Ca3Mg3N4 (P2/m)

The starting structure is that of Ca3N2 (P-3m1), with half of the Ca replaced by Mg in one ordered arrangement.

Method
We optimised the atoms and lattice with plane-wave PBE, keeping the symmetry. We then ran the hybrid HSE06 on the result. For comparison we relaxed it with the machine-learned potential PET-OMat-S and r2SCAN.

Computing times, on virtual CPUs of a shared Intel Xeon (Granite Rapids) server
Method | k-points | One run
PBE | 6×8×4 | 42 s on 1 CPU
r2SCAN | 6×8×4 | 56 s on 1 CPU
HSE06 | 3×5×3 | 4.9 min on 1 CPU
PET-OMat-S | n/a | under 1 s on 1 CPU
One run is the wall time to compute the 10-atom cell from scratch, at fixed geometry with those k-points, plus any analysis of its bands, orbitals and charges, which differs between methods.

Structure
The crystal is monoclinic (P2/m). Its primitive cell in fractional coordinates:
a, b, c = 5.746, 3.781, 7.48 Å; α, β, γ = 90°, 83.97°, 90°
N 0.2952 0 0.8365
N 0.2399 0.5 0.3226
N 0.7601 0.5 0.6774
N 0.7048 0 0.1635
Mg 0 0 0
Mg 0.3685 0 0.3
Mg 0.6315 0 0.7
Ca 0.1745 0.5 0.6568
Ca 0.5 0.5 0
Ca 0.8255 0.5 0.3432

Properties
Property | PBE | HSE06 | PET-OMat-S | r2SCAN
Band gap (eV) | 0.35 | 1.19 | n/a | 0.76
Formation energy (eV/atom) | −0.661 | n/a | −0.722 | −0.823
Volume per atom (Å³) | 16.16 | n/a | 16.18 | 15.84
Bulk modulus (GPa) | 76 | n/a | 74 | n/a
Harmonic-mean electron mass (m_e) | 0.135 | n/a | n/a | 0.184
Shear modulus (GPa) | 40 | n/a | 41 | n/a
Debye temperature from elasticity (K) | 519 | n/a | 524 | n/a
Highest TO phonon at Γ (cm⁻¹) | 682 | n/a | 688 | n/a

In PBE the gap is indirect; the valence edge is mainly N p.

Stability
At 0 K, PBE finds no imaginary vibration at the zone centre, though PET-OMat-S finds it unstable, with imaginary vibration in a supercell of 40 atoms (down to 79i cm⁻¹).